Relaxed structures: HfVO4

One point defect at a time was put into HfVO4: O vacancy (4-fold site); Hf-on-V antisite; Li interstitial. The perfect cell has 24 atoms. Its lattice was held, and the atoms relaxed.

HfVO4 (P2/c), spin-polarized, relaxed in r2SCAN:
{"group": "P2/c", "cell": {"a": 4.847, "b": 5.115, "c": 5.0, "beta": 96.83}, "sites": [["Hf", "2e", 0, 0.2394, 0.75], ["O", "4g", 0.2367, 0.0788, 0.0956], ["O", "4g", 0.2525, 0.4361, 0.4813], ["V", "2f", 0.5, 0.3012, 0.25]]}

HfVO4 (P2/c), spin-polarized, relaxed in PBEsol:
{"group": "P2/c", "cell": {"a": 4.826, "b": 5.106, "c": 4.98, "beta": 97.66}, "sites": [["Hf", "2e", 0, 0.2387, 0.75], ["O", "4g", 0.237, 0.0784, 0.0989], ["O", "4g", 0.255, 0.4361, 0.4871], ["V", "2f", 0.5, 0.3055, 0.25]]}

A neutral O vacancy (4-fold site) in HfVO4 (P2/c), 24-atom cell, spin-polarized, relaxed in r2SCAN:
23
Lattice="4.2467 0 4.9697 -4.8469 5.1154 -0.0055 -4.8469 -5.1154 -0.0055" pbc="T T T"
O -6.066 -2.868 0.079
O -6.065 2.261 0.086
O -8.645 0.424 0.483
O -3.762 0.415 0.486
Hf -5.038 -1.177 1.189
Hf -0.149 -1.212 1.229
V -2.556 1.536 1.223
V -2.571 -3.545 1.265
O -6.229 0.395 2.022
O -1.382 0.395 2.002
O -3.887 2.235 2.405
O -1.583 -2.238 2.534
O -1.451 2.851 2.578
O -4.079 -0.477 2.924
O 0.819 -0.369 2.96
V -2.889 -1.577 3.703
Hf -5.298 1.2 3.72
V -2.857 3.561 3.723
Hf -0.505 1.196 3.76
O -1.697 -0.373 4.468
O 3.152 -0.392 4.501
O 0.623 2.843 4.815
O 0.653 -2.2 4.937

A neutral O vacancy (4-fold site) in HfVO4 (P2/c), 24-atom cell, spin-polarized, relaxed in PBEsol:
23
Lattice="4.1926 0 4.9102 -4.8262 5.1057 0.0295 -4.8262 -5.1057 0.0295" pbc="T T T"
O -3.549 -2.195 0.035
O -6.037 -2.853 0.105
O -6.056 2.255 0.123
O -3.765 0.406 0.532
O -8.588 0.445 0.579
Hf -5.026 -1.177 1.217
Hf -0.153 -1.206 1.23
V -2.554 1.551 1.228
V -2.596 -3.482 1.275
O -6.252 0.401 2.026
O -1.391 0.376 1.983
O -3.874 2.228 2.444
O -1.577 -2.242 2.518
O -1.448 2.825 2.562
O -4.103 -0.465 2.968
O 0.799 -0.361 2.958
V -2.916 -1.595 3.686
Hf -5.326 1.198 3.726
Hf -0.523 1.173 3.731
V -2.857 3.525 3.707
O -1.731 -0.385 4.423
O 3.126 -0.382 4.44
O 0.591 2.837 4.797

A neutral Hf-on-V antisite in HfVO4 (P2/c), 24-atom cell, spin-polarized, relaxed in r2SCAN:
24
Lattice="4.2467 0 4.9697 -4.8469 5.1154 -0.0055 -4.8469 -5.1154 -0.0055" pbc="T T T"
O -6.087 -2.882 0.122
O -6.112 2.238 0.064
O -8.563 0.357 0.407
O -3.683 0.381 0.457
V -2.571 -3.587 1.19
Hf -4.997 -1.2 1.236
Hf -0.15 -1.235 1.241
V -2.576 1.529 1.287
O -6.311 0.381 2.014
O -1.431 0.357 2.064
O -3.907 -2.882 2.349
O -3.882 2.238 2.407
O -1.462 -2.292 2.52
O -1.511 2.883 2.596
O 0.794 -0.394 2.937
O -4.143 -0.3 2.875
Hf -2.874 -1.514 3.72
Hf -5.312 1.221 3.695
Hf -0.435 1.221 3.746
V -2.874 3.585 3.72
O 3.153 -0.394 4.515
O -1.604 -0.3 4.566
O 0.611 -2.232 4.85
O 0.562 2.824 4.926

A neutral Hf-on-V antisite in HfVO4 (P2/c), 24-atom cell, spin-polarized, relaxed in PBEsol:
24
Lattice="4.1926 0 4.9102 -4.8262 5.1057 0.0295 -4.8262 -5.1057 0.0295" pbc="T T T"
O -6.096 2.237 0.089
O -6.049 -2.877 0.163
O -8.53 0.349 0.484
O -3.669 0.375 0.494
V -2.574 -3.562 1.202
Hf -0.158 -1.23 1.235
Hf -4.985 -1.194 1.264
V -2.569 1.543 1.297
O -1.439 0.349 2.045
O -6.3 0.375 2.035
O -3.92 -2.877 2.365
O -3.873 2.237 2.44
O -1.477 -2.292 2.503
O -1.533 2.877 2.576
O 0.769 -0.387 2.928
O -4.146 -0.294 2.904
Hf -2.888 -1.534 3.72
Hf -5.313 1.218 3.713
Hf -0.464 1.218 3.726
V -2.888 3.564 3.72
O 3.107 -0.387 4.452
O -1.63 -0.294 4.535
O 0.582 -2.229 4.834
O 0.526 2.814 4.906

A neutral Li interstitial in HfVO4 (P2/c), 24-atom cell, spin-polarized, relaxed in r2SCAN:
25
Lattice="4.2467 0 4.9697 -4.8469 5.1154 -0.0055 -4.8469 -5.1154 -0.0055" pbc="T T T"
O -6.055 2.233 0.02
O -3.564 2.951 0.032
O -6.091 -2.94 0.053
O -3.74 0.383 0.428
O -8.631 0.388 0.471
V -2.58 -3.484 1.243
Hf -0.275 -1.229 1.22
Li -7.427 -0.794 1.238
V -2.58 1.55 1.243
Hf -4.885 -1.229 1.266
O -6.223 0.388 2.004
O -1.42 0.383 2.059
O -3.916 2.176 2.429
O -3.952 -2.883 2.462
O -1.596 2.951 2.454
O -1.541 -2.249 2.558
O 0.802 -0.449 2.889
O -4.028 -0.415 2.969
V -2.863 -1.593 3.715
Hf -5.304 1.174 3.723
Hf -0.457 1.177 3.728
V -2.898 3.522 3.736
O 3.115 -0.415 4.488
O -1.715 -0.449 4.568
O 0.627 -2.249 4.899

A neutral Li interstitial in HfVO4 (P2/c), 24-atom cell, spin-polarized, relaxed in PBEsol:
25
Lattice="4.1926 0 4.9102 -4.8262 5.1057 0.0295 -4.8262 -5.1057 0.0295" pbc="T T T"
O -6.071 -2.918 0.086
O -6.049 2.219 0.068
O -3.56 2.942 0.057
O -3.722 0.371 0.465
O -8.593 0.398 0.559
Hf -0.294 -1.224 1.226
V -2.578 -3.479 1.255
Hf -4.862 -1.224 1.284
Li -7.404 -0.813 1.284
V -2.578 1.571 1.255
O -6.215 0.398 2.01
O -1.435 0.37 2.045
O -3.933 -2.887 2.471
O -1.552 -2.261 2.548
O -3.911 2.188 2.453
O -1.596 2.942 2.453
O 0.773 -0.435 2.883
O -4.046 -0.401 2.997
V -2.881 -1.605 3.713
Hf -5.308 1.182 3.74
Hf -0.482 1.167 3.71
V -2.908 3.5 3.736
O 3.082 -0.401 4.423
O -1.737 -0.435 4.537
O 0.589 -2.261 4.872
